Relaxed structures: NaICl2

Films of NaICl2 with (10-10) faces were cut to different thicknesses. Each has the bulk's composition, and bare surfaces. Indices refer to the conventional cell of the ordered crystal (P63/mmc). The in-plane lattice was held at the bulk's, and all atoms relaxed.

The (10-10) surface of NaICl2 (P63/mmc), 3.8 Å film, relaxed in HSE06:
8
Lattice="4.4437 0 0 0 15.5026 0 0 0 15.5282" pbc="T T F"
Cl 0 1.322 6.707
I 0 3.876 6.7
Cl 0 6.429 6.707
Na 2.222 0 7.764
Na 2.222 7.751 7.764
Cl 0 9.074 8.822
I 0 11.627 8.828
Cl 0 14.18 8.822

The (10-10) surface of NaICl2 (P63/mmc), 3.8 Å film, relaxed in PBEsol:
8
Lattice="4.3789 0 0 0 15.3759 0 0 0 15.5282" pbc="T T F"
Cl 0 1.287 6.7
I 0 3.844 6.698
Cl 0 6.401 6.7
Na 2.189 0 7.764
Na 2.189 7.688 7.764
Cl 0 8.975 8.829
I 0 11.532 8.83
Cl 0 14.089 8.829

The (10-10) surface of NaICl2 (P63/mmc), 3.8 Å film, relaxed in r2SCAN:
8
Lattice="4.3609 0 0 0 15.5874 0 0 0 15.5282" pbc="T T F"
Cl 0 1.322 6.7
I 0 3.897 6.696
Cl 0 6.471 6.7
Na 2.18 0 7.764
Na 2.18 7.794 7.764
Cl 0 9.116 8.828
I 0 11.691 8.832
Cl 0 14.265 8.828

The (10-10) surface of NaICl2 (P63/mmc), 7.6 Å film, relaxed in HSE06:
16
Lattice="4.4437 0 0 0 15.5026 0 0 0 19.3206" pbc="T T F"
Cl 0 1.319 6.497
I 0 3.876 6.475
Cl 0 6.432 6.497
Na 2.222 0.384 7.836
Na 2.222 7.368 7.836
Cl 0 9.068 8.832
I 0 11.627 8.811
Cl 0 14.186 8.832
Cl 2.222 1.317 10.488
I 2.222 3.876 10.51
Cl 2.222 6.435 10.488
Na 0 8.135 11.485
Na 0 15.119 11.485
Cl 2.222 9.071 12.823
I 2.222 11.627 12.845
Cl 2.222 14.183 12.823

The (10-10) surface of NaICl2 (P63/mmc), 7.6 Å film, relaxed in PBEsol:
16
Lattice="4.3789 0 0 0 15.3759 0 0 0 19.3206" pbc="T T F"
Cl 0 1.285 6.516
I 0 3.844 6.518
Cl 0 6.403 6.516
Na 2.189 0.378 7.857
Na 2.189 7.31 7.857
Cl 0 8.969 8.831
I 0 11.532 8.828
Cl 0 14.095 8.831
Cl 2.189 1.281 10.49
I 2.189 3.844 10.492
Cl 2.189 6.407 10.49
Na 0 8.066 11.464
Na 0 14.998 11.464
Cl 2.189 8.973 12.804
I 2.189 11.532 12.802
Cl 2.189 14.091 12.804

The (10-10) surface of NaICl2 (P63/mmc), 7.6 Å film, relaxed in r2SCAN:
16
Lattice="4.3609 0 0 0 15.5874 0 0 0 19.3206" pbc="T T F"
Cl 0 1.321 6.539
I 0 3.897 6.526
Cl 0 6.473 6.539
Na 2.18 0.344 7.858
Na 2.18 7.449 7.858
Cl 0 9.109 8.849
I 0 11.691 8.837
Cl 0 14.272 8.849
Cl 2.18 1.316 10.471
I 2.18 3.897 10.483
Cl 2.18 6.478 10.471
Na 0 8.138 11.463
Na 0 15.243 11.463
Cl 2.18 9.114 12.781
I 2.18 11.691 12.794
Cl 2.18 14.267 12.781

The (10-10) surface of NaICl2 (P63/mmc), 11.4 Å film, relaxed in HSE06:
24
Lattice="4.4437 0 0 0 15.5026 0 0 0 23.1129" pbc="T T F"
I 0 3.876 6.439
Cl 0 1.315 6.466
Cl 0 6.436 6.466
Na 2.222 0.29 7.76
Na 2.222 7.461 7.76
Cl 0 9.064 8.899
I 0 11.627 8.871
Cl 0 14.19 8.899
Cl 2.222 1.325 10.363
I 2.222 3.876 10.366
Cl 2.222 6.426 10.363
Na 0 0 11.556
Na 0 7.751 11.556
Cl 2.222 9.076 12.75
I 2.222 11.627 12.747
Cl 2.222 14.178 12.75
Cl 0 1.313 14.214
I 0 3.876 14.242
Cl 0 6.438 14.214
Na 2.222 8.041 15.353
Na 2.222 15.213 15.353
Cl 0 9.066 16.647
Cl 0 14.188 16.647
I 0 11.627 16.673

The (10-10) surface of NaICl2 (P63/mmc), 11.4 Å film, relaxed in PBEsol:
24
Lattice="4.3789 0 0 0 15.3759 0 0 0 23.1129" pbc="T T F"
Cl 0 1.281 6.519
I 0 3.844 6.518
Cl 0 6.407 6.519
Na 2.189 0.274 7.806
Na 2.189 7.414 7.806
Cl 0 8.965 8.946
I 0 11.532 8.933
Cl 0 14.099 8.946
Cl 2.189 1.292 10.38
I 2.189 3.844 10.38
Cl 2.189 6.396 10.38
Na 0 0 11.556
Na 0 7.688 11.556
Cl 2.189 8.98 12.733
I 2.189 11.532 12.733
Cl 2.189 14.084 12.733
Cl 0 1.277 14.167
I 0 3.844 14.18
Cl 0 6.411 14.167
Na 2.189 7.962 15.307
Na 2.189 15.102 15.307
Cl 0 8.969 16.593
I 0 11.532 16.595
Cl 0 14.095 16.593

The (10-10) surface of NaICl2 (P63/mmc), 11.4 Å film, relaxed in r2SCAN:
24
Lattice="4.3609 0 0 0 15.5874 0 0 0 23.1129" pbc="T T F"
Cl 0 1.316 6.547
I 0 3.897 6.524
Cl 0 6.478 6.547
Na 2.18 0.261 7.825
Na 2.18 7.533 7.825
I 0 11.691 8.932
Cl 0 9.106 8.962
Cl 0 14.275 8.962
Cl 2.18 1.327 10.384
I 2.18 3.897 10.38
Cl 2.18 6.466 10.384
Na 0 0 11.556
Na 0 7.794 11.556
Cl 2.18 9.121 12.728
I 2.18 11.691 12.732
Cl 2.18 14.26 12.728
Cl 0 1.312 14.151
I 0 3.897 14.181
Cl 0 6.481 14.151
Na 2.18 8.055 15.288
Na 2.18 15.326 15.288
Cl 0 9.11 16.566
I 0 11.691 16.589
Cl 0 14.271 16.566
